Relaxed structures from a DFT study of P on As's site in GaAs (F-43m)

They can include metastable forms and reference structures, such as a clean host or a free molecule. Learned potentials proposed many of the starting structures, and made any amorphous part.

A periodic cell (As26Ga27P), relaxed in r2SCAN:
54
Lattice="-8.502 0 8.502 0 8.502 8.502 -8.502 8.502 0" pbc="T T T"
Ga -5.667 2.835 2.831
Ga -8.503 5.669 2.835
Ga -11.331 8.502 2.833
As -4.249 4.253 4.249
As -7.083 7.094 4.242
As -9.909 9.923 4.243
Ga -8.501 2.835 5.67
Ga -2.832 2.839 5.667
Ga -11.334 5.669 5.667
Ga -5.665 5.67 5.665
Ga -14.167 8.501 5.667
Ga -8.502 8.502 5.665
As -7.08 4.246 7.091
As -9.917 7.087 7.084
As -4.248 7.087 7.085
As -12.758 9.922 7.091
As -7.083 9.92 7.084
As -9.914 12.755 7.086
Ga -11.331 2.835 8.501
Ga -14.166 5.67 8.5
Ga -8.501 5.667 8.499
Ga -2.832 5.67 8.5
Ga -16.965 8.538 8.536
Ga -11.335 8.503 8.499
Ga -5.666 8.503 8.501
Ga -14.199 11.305 8.53
Ga -8.498 11.336 8.502
As -9.907 4.246 9.921
As -12.759 7.097 9.919
As -7.082 7.085 9.917
P -15.583 9.923 9.918
As -9.917 9.921 9.919
As -4.247 9.92 9.918
As -12.758 12.746 9.916
As -7.083 12.757 9.919
As -9.906 15.597 9.917
Ga -11.334 5.671 11.336
Ga -14.203 8.536 11.301
Ga -8.497 8.504 11.334
Ga -16.97 11.305 11.305
Ga -11.336 11.337 11.336
Ga -14.167 14.17 11.335
As -12.758 9.918 12.745
As -15.585 12.747 12.745
As -9.914 7.088 12.752
As -7.082 9.922 12.754
As -9.916 12.753 12.754
As -12.749 15.589 12.752
Ga -8.5 5.67 14.169
Ga -11.333 8.501 14.169
Ga -14.167 11.337 14.168
As -9.907 9.917 15.595
As -12.749 12.754 15.587
As -15.584 15.597 15.597

A periodic cell (As63Ga64P), relaxed in r2SCAN:
128
Lattice="-11.336 0 11.336 0 11.336 11.336 -11.336 11.336 0" pbc="T T T"
Ga -2.834 2.834 0
Ga -5.668 5.668 0
Ga -8.502 8.503 0
Ga -2.834 0 2.834
Ga -5.669 2.834 2.834
Ga -2.826 5.66 2.833
Ga -11.336 8.503 2.834
Ga -5.675 8.51 2.834
As -4.251 4.25 4.25
As -7.087 7.085 4.25
As -9.921 9.933 4.238
As -12.738 12.752 4.237
Ga -5.668 0 5.668
Ga -8.502 2.834 5.667
Ga -2.826 2.833 5.66
Ga -11.336 5.668 5.668
Ga -5.668 5.668 5.668
Ga 0.001 5.661 5.661
Ga -14.17 8.501 5.668
Ga -8.503 8.51 5.661
Ga -2.834 8.502 5.669
Ga -11.336 11.336 5.667
Ga -5.675 11.337 5.661
Ga -8.502 14.17 5.667
As -7.086 4.251 7.085
As -9.916 7.085 7.085
As -4.251 7.086 7.085
As -12.753 9.92 7.084
As -7.086 9.921 7.086
As -15.587 12.757 7.085
As -9.919 12.754 7.086
As -12.752 15.586 7.086
Ga -8.501 0 8.502
Ga -11.336 2.834 8.503
Ga -5.676 2.833 8.51
Ga -14.17 5.668 8.502
Ga -8.503 5.66 8.509
Ga -2.834 5.668 8.502
Ga -17.004 8.502 8.502
Ga -11.337 8.501 8.502
Ga -5.668 8.502 8.502
Ga 0 8.509 8.509
Ga -14.171 11.336 8.502
Ga -8.503 11.336 8.503
Ga -2.826 11.337 8.51
Ga -11.336 14.169 8.503
Ga -5.668 14.17 8.502
Ga -8.502 17.004 8.502
As -9.92 4.237 9.933
As -12.753 7.084 9.92
As -7.086 7.085 9.92
As -15.588 9.92 9.92
As -9.92 9.919 9.919
As -4.252 9.921 9.92
As -18.435 12.753 9.933
As -12.754 12.752 9.919
As -7.085 12.754 9.919
As -15.586 15.586 9.92
As -9.918 15.587 9.919
As -12.751 18.421 9.921
Ga -11.336 5.667 11.336
Ga -5.675 5.661 11.337
Ga -14.17 8.502 11.336
Ga -8.503 8.502 11.336
Ga -2.827 8.51 11.337
Ga -17.006 11.336 11.336
Ga -11.336 11.336 11.336
Ga -5.669 11.337 11.337
Ga -14.169 14.17 11.337
Ga -8.502 14.17 11.336
Ga -11.335 17.003 11.337
Ga -22.636 11.37 11.372
Ga -19.876 14.132 11.374
As -12.74 4.238 12.752
As -15.587 7.085 12.756
As -9.918 7.086 12.754
As -18.434 9.931 12.752
As -12.753 9.919 12.753
As -7.085 9.919 12.754
P -21.257 12.749 12.752
As -15.587 12.754 12.753
As -9.919 12.753 12.753
As -4.252 12.754 12.753
As -18.434 15.574 12.754
As -12.753 15.587 12.754
As -7.085 15.587 12.752
As -15.586 18.421 12.751
As -9.919 18.42 12.753
As -12.741 21.268 12.756
Ga -19.875 11.372 14.132
Ga -22.635 14.133 14.133
Ga -8.502 5.666 14.17
Ga -11.335 8.503 14.169
Ga -5.668 8.502 14.17
Ga -14.169 11.337 14.169
Ga -8.502 11.336 14.17
Ga -17.006 14.169 14.17
Ga -11.336 14.17 14.17
Ga -14.171 17.004 14.171
Ga -8.503 17.003 14.17
As -12.752 7.086 15.586
As -15.586 9.921 15.587
As -9.918 9.919 15.587
As -18.434 12.754 15.575
As -12.753 12.754 15.587
As -7.085 12.753 15.587
As -21.254 15.574 15.575
As -15.588 15.586 15.587
As -9.92 15.587 15.587
As -18.421 18.42 15.587
As -12.752 18.422 15.586
As -15.586 21.255 15.587
Ga -8.502 8.502 17.004
Ga -11.335 11.337 17.003
Ga -14.171 14.17 17.004
Ga -17.005 17.003 17.004
As -12.752 9.921 18.421
As -15.586 12.75 18.422
As -9.918 12.753 18.42
As -18.421 15.587 18.421
As -12.753 15.587 18.422
As -21.257 18.421 18.422
As -15.588 18.421 18.421
As -18.421 21.256 18.421
As -12.74 12.755 21.269
As -15.586 15.587 21.255
As -18.422 18.422 21.256
As -21.253 21.268 21.266

A periodic cell (As26Ga27P), relaxed in HSE06:
54
Lattice="-8.502 0 8.502 0 8.502 8.502 -8.502 8.502 0" pbc="T T T"
Ga -5.667 2.835 2.831
Ga -8.503 5.669 2.835
Ga -11.331 8.502 2.833
As -4.249 4.253 4.249
As -7.083 7.094 4.242
As -9.909 9.923 4.243
Ga -8.501 2.835 5.67
Ga -2.832 2.839 5.667
Ga -11.334 5.669 5.667
Ga -5.665 5.67 5.665
Ga -14.167 8.501 5.667
Ga -8.502 8.502 5.665
As -7.08 4.246 7.091
As -9.917 7.087 7.084
As -4.248 7.087 7.085
As -12.758 9.922 7.091
As -7.083 9.92 7.084
As -9.914 12.755 7.086
Ga -11.331 2.835 8.501
Ga -14.166 5.67 8.5
Ga -8.501 5.667 8.499
Ga -2.832 5.67 8.5
Ga -16.965 8.538 8.536
Ga -11.335 8.503 8.499
Ga -5.666 8.503 8.501
Ga -14.199 11.305 8.53
Ga -8.498 11.336 8.502
As -9.907 4.246 9.921
As -12.759 7.097 9.919
As -7.082 7.085 9.917
P -15.583 9.923 9.918
As -9.917 9.921 9.919
As -4.247 9.92 9.918
As -12.758 12.746 9.916
As -7.083 12.757 9.919
As -9.906 15.597 9.917
Ga -11.334 5.671 11.336
Ga -14.203 8.536 11.301
Ga -8.497 8.504 11.334
Ga -16.97 11.305 11.305
Ga -11.336 11.337 11.336
Ga -14.167 14.17 11.335
As -12.758 9.918 12.745
As -15.585 12.747 12.745
As -9.914 7.088 12.752
As -7.082 9.922 12.754
As -9.916 12.753 12.754
As -12.749 15.589 12.752
Ga -8.5 5.67 14.169
Ga -11.333 8.501 14.169
Ga -14.167 11.337 14.168
As -9.907 9.917 15.595
As -12.749 12.754 15.587
As -15.584 15.597 15.597

A periodic cell (As26Ga27P), relaxed in DD-RSH-CAM:
54
Lattice="-8.502 0 8.502 0 8.502 8.502 -8.502 8.502 0" pbc="T T T"
Ga -5.667 2.835 2.831
Ga -8.503 5.669 2.835
Ga -11.331 8.502 2.833
As -4.249 4.253 4.249
As -7.083 7.094 4.242
As -9.909 9.923 4.243
Ga -8.501 2.835 5.67
Ga -2.832 2.839 5.667
Ga -11.334 5.669 5.667
Ga -5.665 5.67 5.665
Ga -14.167 8.501 5.667
Ga -8.502 8.502 5.665
As -7.08 4.246 7.091
As -9.917 7.087 7.084
As -4.248 7.087 7.085
As -12.758 9.922 7.091
As -7.083 9.92 7.084
As -9.914 12.755 7.086
Ga -11.331 2.835 8.501
Ga -14.166 5.67 8.5
Ga -8.501 5.667 8.499
Ga -2.832 5.67 8.5
Ga -16.965 8.538 8.536
Ga -11.335 8.503 8.499
Ga -5.666 8.503 8.501
Ga -14.199 11.305 8.53
Ga -8.498 11.336 8.502
As -9.907 4.246 9.921
As -12.759 7.097 9.919
As -7.082 7.085 9.917
P -15.583 9.923 9.918
As -9.917 9.921 9.919
As -4.247 9.92 9.918
As -12.758 12.746 9.916
As -7.083 12.757 9.919
As -9.906 15.597 9.917
Ga -11.334 5.671 11.336
Ga -14.203 8.536 11.301
Ga -8.497 8.504 11.334
Ga -16.97 11.305 11.305
Ga -11.336 11.337 11.336
Ga -14.167 14.17 11.335
As -12.758 9.918 12.745
As -15.585 12.747 12.745
As -9.914 7.088 12.752
As -7.082 9.922 12.754
As -9.916 12.753 12.754
As -12.749 15.589 12.752
Ga -8.5 5.67 14.169
Ga -11.333 8.501 14.169
Ga -14.167 11.337 14.168
As -9.907 9.917 15.595
As -12.749 12.754 15.587
As -15.584 15.597 15.597
